Relaxed structures: AgAl6

In AgAl6, one Ag atom in 4 was replaced by Mg, Cd or Au. All runs used one cell of 28 atoms, in which the atoms and the lattice relaxed.

Mg substituting for Ag in AgAl6 (R-3), 1 in 4, relaxed in PBEsol (GPAW):
{"group": "R-3", "cell": {"a": 7.573, "c": 27.9}, "sites": [["Ag", "3a", 0, 0, 0], ["Ag", "6c", 0, 0, 0.2506], ["Al", "18f", 0.0458, 0.8088, 0.9163], ["Al", "18f", 0.0476, 0.812, 0.1665], ["Al", "18f", 0.0488, 0.8097, 0.4156], ["Al", "18f", 0.0498, 0.811, 0.6667], ["Mg", "3b", 0, 0, 0.5]]}

Cd substituting for Ag in AgAl6 (R-3), 1 in 4, relaxed in PBEsol (GPAW):
{"group": "R-3", "cell": {"a": 7.571, "c": 28.003}, "sites": [["Ag", "3a", 0, 0, 0], ["Ag", "6c", 0, 0, 0.2508], ["Al", "18f", 0.045, 0.8115, 0.1665], ["Al", "18f", 0.0458, 0.8088, 0.9163], ["Al", "18f", 0.05, 0.8083, 0.4152], ["Al", "18f", 0.0507, 0.8121, 0.6664], ["Cd", "3b", 0, 0, 0.5]]}

Au substituting for Ag in AgAl6 (R-3), 1 in 4, relaxed in PBEsol (GPAW):
{"group": "R-3", "cell": {"a": 7.519, "c": 28.022}, "sites": [["Ag", "3a", 0, 0, 0], ["Ag", "6c", 0, 0, 0.2498], ["Al", "18f", 0.0491, 0.8106, 0.1661], ["Al", "18f", 0.0497, 0.8115, 0.6659], ["Al", "18f", 0.0499, 0.8115, 0.4163], ["Al", "18f", 0.0504, 0.812, 0.9161], ["Au", "3b", 0, 0, 0.5]]}
